Relaxed structures: V3Co2NiSi3

In V3Co2NiSi3, every V atom was replaced by Nb or Ta. Each began in the structure of V3Co2NiSi3, and the atoms and the lattice relaxed within its symmetry.

V3Co2NiSi3 (P3m1), spin-polarized, relaxed in LDA (our DFT code):
{"group": "P3m1", "cell": {"a": 3.749, "c": 9.469}, "sites": [["Co", "1b", "1/3", "2/3", 0.332], ["Co", "1c", "2/3", "1/3", 0.6616], ["Ni", "1a", 0, 0, 0.0039], ["Si", "1b", "1/3", "2/3", 0.0891], ["Si", "1b", "1/3", "2/3", 0.5798], ["Si", "1c", "2/3", "1/3", 0.4161], ["V", "1a", 0, 0, 0.2545], ["V", "1a", 0, 0, 0.7385], ["V", "1c", "2/3", "1/3", 0.9244]]}

Nb3Co2NiSi3 (P3m1), relaxed in LDA (our DFT code):
{"group": "P3m1", "cell": {"a": 3.871, "c": 10.014}, "sites": [["Co", "1b", "1/3", "2/3", 0.3377], ["Co", "1c", "2/3", "1/3", 0.6466], ["Nb", "1a", 0, 0, 0.2575], ["Nb", "1a", 0, 0, 0.7318], ["Nb", "1c", "2/3", "1/3", 0.9282], ["Ni", "1a", 0, 0, 0.0145], ["Si", "1b", "1/3", "2/3", 0.0946], ["Si", "1b", "1/3", "2/3", 0.5706], ["Si", "1c", "2/3", "1/3", 0.4184]]}

Ta3Co2NiSi3 (P3m1), relaxed in LDA (our DFT code):
{"group": "P3m1", "cell": {"a": 3.881, "c": 9.945}, "sites": [["Co", "1b", "1/3", "2/3", 0.3375], ["Co", "1c", "2/3", "1/3", 0.6483], ["Ni", "1a", 0, 0, 0.0126], ["Si", "1b", "1/3", "2/3", 0.095], ["Si", "1b", "1/3", "2/3", 0.5725], ["Si", "1c", "2/3", "1/3", 0.4174], ["Ta", "1a", 0, 0, 0.2579], ["Ta", "1a", 0, 0, 0.7322], ["Ta", "1c", "2/3", "1/3", 0.9266]]}

Nb3Co2NiSi3 (P3m1), held on the lattice of V3Co2NiSi3, relaxed in PBE (VASP):
{"group": "P3m1", "cell": {"a": 3.824, "c": 9.642}, "sites": [["Co", "1b", "1/3", "2/3", 0.3381], ["Co", "1c", "2/3", "1/3", 0.6481], ["Nb", "1a", 0, 0, 0.2574], ["Nb", "1a", 0, 0, 0.7333], ["Nb", "1c", "2/3", "1/3", 0.9274], ["Ni", "1a", 0, 0, 0.0126], ["Si", "1b", "1/3", "2/3", 0.0929], ["Si", "1b", "1/3", "2/3", 0.5715], ["Si", "1c", "2/3", "1/3", 0.4187]]}

Nb3Co2NiSi3 (P3m1), held on the lattice of V3Co2NiSi3, relaxed in LDA (our DFT code):
{"group": "P3m1", "cell": {"a": 3.749, "c": 9.47}, "sites": [["Co", "1b", "1/3", "2/3", 0.338], ["Co", "1c", "2/3", "1/3", 0.648], ["Nb", "1a", 0, 0, 0.257], ["Nb", "1a", 0, 0, 0.7343], ["Nb", "1c", "2/3", "1/3", 0.9265], ["Ni", "1a", 0, 0, 0.0134], ["Si", "1b", "1/3", "2/3", 0.0925], ["Si", "1b", "1/3", "2/3", 0.5707], ["Si", "1c", "2/3", "1/3", 0.4194]]}
